Crystal record: Pd4Te3S5 (R3)

This crystal was modelled from PdSe2 (Pbca) by replacing Se by Te, then replacing 62.5% of the Te by S in an ordered pattern.

Method
VASP relaxed the cell in PBE, with PBE PAW potentials (S, Pd, Te), a 450 eV cutoff, Gaussian smearing of 0.1 eV. A copy was also relaxed with the machine-learned potential PET-OMat-S.

Computing times, on virtual CPUs of a shared server
Method | k-points | One run
PBE (VASP) | 5×5×5 | not given
r2SCAN (GPAW) | 5×5×5 | 5.8 min on 8 CPUs
PET-OMat-S | n/a | under 1 s on 1 CPU
One run is the wall time to compute the 12-atom cell from scratch, at fixed geometry with those k-points, plus any analysis of its bands, orbitals and charges, which differs between methods.

The formation energy's elemental references include the S8 molecule.

Structure
data_Pd4Te3S5
_symmetry_space_group_name_H-M 'R3'
_symmetry_Int_Tables_number 146
_cell_length_a 8.567
_cell_length_b 8.567
_cell_length_c 11.398
_cell_angle_alpha 90
_cell_angle_beta 90
_cell_angle_gamma 120
loop_
_atom_site_label
_atom_site_fract_x
_atom_site_fract_y
_atom_site_fract_z
S1 0 0 0.6345
Te1 0.2546 0.2539 0.1322
S2 0.407 0.0907 0.2044
S3 0 0 0.3537
Pd1 0.49 0.0067 0.0043
Pd2 0 0 0.9892

Properties
Property | PBE | PET-OMat-S
Formation energy (eV/atom) | −0.181 | −0.191
Volume per atom (Å³) | 20.13 | 20.14
Bulk modulus (GPa) | n/a | 80

It has no band gap in PBE.

Stability
At 0 K, PET-OMat-S finds no imaginary vibration at the zone centre.